Crystal record: Ba4Cu2S5O (C2/m)

Ba4Cu2S5O was derived from Ca2CuO3 (Immm) by replacing 83.3% of the O by S in an ordered pattern, then replacing Ca by Ba.

Method
We optimised the atoms and lattice with plane-wave PBEsol in VASP, keeping the symmetry. We then ran the hybrid HSE06 (VASP) on the result. For comparison we relaxed it with the machine-learned potential SevenNet-0.

Computing times, on virtual CPUs of a shared AMD EPYC server
Method | k-points | One run
PBEsol (VASP) | 6×6×6 | not given
r2SCAN (VASP) | 6×6×6 | not given
HSE06 (VASP) | 6×6×6 | not given
SevenNet-0 | n/a | under 1 s on 1 CPU
PBEsol+DMFT (w2dynamics) | 6×6×6 | 17 min on 8 CPUs
One run is the wall time to compute the 12-atom cell from scratch, at fixed geometry with those k-points, plus any analysis of its bands, orbitals and charges, which differs between methods. HSE06 (VASP) takes its exact exchange from every second k-point along each axis. DMFT's k-points and times are for primitive cells, which can have fewer atoms, and one run covers its bands and all the iterations of its loop.

A machine-learned potential finds that this structure, once disturbed, distorts and gains at least 21 meV per atom. The HSE06 k-mesh misses a band edge, which was reached by a step of 0.13 eV along the PBEsol bands. The formation energy's elemental references include the S8 molecule.

Properties
Property | Method and value
Band gap (eV) | PBEsol gives 0.33, HSE06 gives 0.70
Formation energy (eV/atom) | PBEsol gives −1.559, SevenNet-0 gives −1.509
Volume per atom (Å³) | PBEsol gives 24.11, SevenNet-0 gives 25.94
Bulk modulus (GPa) | SevenNet-0 gives 41
Harmonic-mean electron mass (m_e) | PBEsol gives 0.345

In PBEsol the gap is indirect; the valence edge is mainly Cu d and O p; the conduction edge is mainly S p and Cu d. Dynamical mean-field theory (PBEsol+DMFT in w2dynamics; U = 9.4 eV and J = 0.98 eV on Cu d; a static U of 8 eV on O p and 3 eV on S p) describes the paramagnet at 600 K. Such results depend on U and J, and a gap is typically 0.6 eV off. The paramagnet is an insulator, whose states are 9% Cu d just below the gap and 19% just above. It has a gap of about 0.8 eV and no large unscreened d moment.

Stability
At 0 K, SevenNet-0 finds it unstable, with imaginary vibration at the zone centre (down to 157i cm⁻¹).

Structure
data_Ba4Cu2S5O
_symmetry_space_group_name_H-M 'C2/m'
_symmetry_Int_Tables_number 12
_cell_length_a 6.283
_cell_length_b 14.712
_cell_length_c 6.279
_cell_angle_alpha 90
_cell_angle_beta 94.54
_cell_angle_gamma 90
loop_
_atom_site_label
_atom_site_fract_x
_atom_site_fract_y
_atom_site_fract_z
O1 0 0 0.5
S1 0 0.5 0
S2 0.257 0.151 0.2484
Ba1 0.2671 0.3623 0.2623
Cu1 0.2349 0 0.2697